Ca3SnNb2O9 (P-3m1)

Ca3SnNb2O9 was built from Ba3SrNb2O9 (P-3m1) by replacing Sr by Sn, then replacing Ba by Ca.

PBEsol: plane-wave DFT (GPAW), gave the structure
SevenNet-l3i5: machine-learned potential, relaxed for itself

Computing times, on virtual CPUs of a shared server
Method | k-points | One run
PBEsol (GPAW) | 5×5×3 | 7.5 min on 2 CPUs
SevenNet-l3i5 | n/a | under 1 s on 1 CPU
One run is the wall time to compute the 15-atom cell from scratch, at fixed geometry with those k-points, plus any analysis of its bands, orbitals and charges, which differs between methods.

A machine-learned potential finds that this structure, once disturbed, distorts and gains at least 148 meV per atom.

The crystal is trigonal (P-3m1). Its primitive cell in extended XYZ format, in Å:
15
Lattice="2.7953 4.8416 0 2.7953 -4.8416 0 0 0 -7.9198" pbc="T T T"
O 1.36 0.785 -5.698
O 4.231 0.785 -5.698
O 2.795 3.271 -5.698
O 4.231 -0.785 -2.222
O 1.36 -0.785 -2.222
O 2.795 -3.271 -2.222
O 1.398 2.421 0
O 2.795 0 0
O 1.398 -2.421 0
Sn 0 0 -3.96
Nb 2.795 1.614 -6.535
Nb 2.795 -1.614 -1.385
Ca 0 0 0
Ca 2.795 1.614 -1.757
Ca 2.795 -1.614 -6.163

Nb has 6 O at 1.86 to 2.13 Å; Sn has 6 O at 2.34 Å.

Band gap (eV): PBEsol gives 1.61
Formation energy (eV/atom): PBEsol gives −2.592, SevenNet-l3i5 gives −2.449
Volume per atom (Å³): PBEsol gives 14.29, SevenNet-l3i5 gives 15.14

In PBEsol the gap is nearly direct; the valence edge is mainly O p and Sn s; the conduction edge is mainly Nb d.

At 0 K, SevenNet-l3i5 finds it unstable, with imaginary vibration at the zone centre (down to 214i cm⁻¹).